Trigonal Rb3SbTe3 from first principles

This crystal was built from Cs3SbTe3 (R3m) by replacing Cs by Rb.

PBEsol: plane-wave DFT (our DFT code), gave the structure
G0W0@r2SCAN: many-body GW (VASP), at the PBEsol geometry
MACE-MPA-0: machine-learned potential, relaxed for itself
MGGAC: meta-GGA DFT (VASP), at the PBEsol geometry

Computing times, on virtual CPUs of a shared AMD EPYC server
Method | k-points | One run
PBEsol (our DFT code) | 5×5×5 | 32 s on 1 CPU
MGGAC (VASP) | 5×5×5 | not given
r2SCAN (VASP) | 5×5×5 | not given
B3PW91 (VASP) | 3×3×3 | not given
HSE06 (VASP) | 3×3×3 | not given
HSE06 (our DFT code) | 3×3×3 | 36 s on 2 CPUs
G0W0@r2SCAN (VASP) | 4×4×4 | not given
evGW0@PBEsol (VASP) | 2×2×2 | not given
MACE-MPA-0 | n/a | under 1 s on 1 CPU
One run is the wall time to compute the 7-atom cell from scratch, at fixed geometry with those k-points, plus any analysis of its bands, orbitals and charges, which differs between methods. Semilocal runs correct the energies, forces and stresses of B3PW91 (VASP), HSE06 (VASP) and HSE06 (our DFT code) for a coarse k-mesh, and a single run's time leaves them out.

The G0W0@r2SCAN gap is rough, as its basis and k-mesh aren't fully converged. Spin-orbit coupling is left out of the properties listed below, though the crystal holds Sb and Te. MGGAC is a meta-GGA whose exchange comes from a model hole and depends on the kinetic energy density alone.

The crystal is trigonal (R3m). Its primitive cell in fractional coordinates:
a, b, c = 7.154, 7.154, 7.154 Å; α, β, γ = 108.79°, 108.79°, 108.79°
Sb 0.3441 0.3441 0.3441
Te 0.3798 0.3798 0.7551
Te 0.3798 0.7551 0.3798
Te 0.7551 0.3798 0.3798
Rb 0.8603 0.8603 0.2862
Rb 0.8603 0.2862 0.8603
Rb 0.2862 0.8603 0.8603

At 0 K, PBEsol finds no imaginary vibration at the zone centre.

Band gap (eV): PBEsol gives 0.89, G0W0@r2SCAN gives 2.22, MGGAC gives 1.71
Formation energy (eV/atom): PBEsol gives −0.718, MACE-MPA-0 gives −0.780
Volume per atom (Å³): PBEsol gives 41.25, MACE-MPA-0 gives 45.25
Bulk modulus (GPa): PBEsol gives 12, MACE-MPA-0 gives 10
Harmonic-mean electron mass (m_e): PBEsol gives 0.489, MGGAC gives 0.540
Harmonic-mean hole mass (m_e): PBEsol gives 0.85, MGGAC gives 0.92

In PBEsol the gap is direct; the valence edge is mainly Te p; the conduction edge is mainly Te p and Sb p. The self-consistent evGW0@PBEsol in the program VASP gives a band gap of 2.21 eV.